Trigonal GdHfN2 from first principles

GdHfN2 was modelled from YHfN2 (R-3m) by replacing Y by Gd.

Structure relaxed by PBEsol in the program VASP. Relaxed separately: the machine-learned potential PET-OMat-S and r2SCAN (VASP).

Computing times, on virtual CPUs of a shared AMD EPYC server
Method | k-points | One run
PBEsol (VASP) | 13×13×13 | 3.7 min on 6 CPUs
r2SCAN (VASP) | 13×13×13 | 8 min on 12 CPUs
PET-OMat-S | n/a | under 1 s on 1 CPU
One run is the wall time to compute the 4-atom cell from scratch, at fixed geometry with those k-points, plus any analysis of its bands, orbitals and charges, which differs between methods.

PBEsol: Without U the 4f levels lie too near the Fermi level. r2SCAN: Without U the 4f levels lie too near the Fermi level. The Fermi velocity is from interpolated bands, which at times puts it 10 to 20% too low. The density of states is a broadened average over interpolated bands, and can be 20% or more from the value at the Fermi level itself. Bulk GdHfN2 was computed with parallel spins. At its relaxed geometry under PBEsol, one antiparallel start ends within 15 meV per magnetic atom, so the true order is left open.

Formation energy (eV/atom): PBEsol gives −1.948, PET-OMat-S gives −1.801, r2SCAN gives −1.975
Spin moment per atom (μB): PBEsol gives 1.71, r2SCAN gives 1.76
Volume per atom (Å³): PBEsol gives 12.83, PET-OMat-S gives 13.20, r2SCAN gives 13.11
Bulk modulus (GPa): PET-OMat-S gives 191
Density of states at E_F (states/eV per atom): PBEsol gives 0.26, r2SCAN gives 0.24
Mean Fermi velocity (10⁵ m/s): PBEsol gives 7.3, r2SCAN gives 8.0

It has no band gap in PBEsol, and the states at the Fermi level are mainly Hf d, Gd f and Gd d.

At 0 K, PET-OMat-S finds no imaginary vibration in a supercell of 16 atoms.

The crystal is trigonal (R-3m). Its primitive cell in extended XYZ format, in Å:
4
Lattice="1.6406 2.8417 0 -1.6406 2.8417 0 0 -1.8945 5.5017" pbc="T T T"
N 0 0 3.965
N 0 3.789 1.537
Gd 0 0 0
Hf 0 1.894 2.751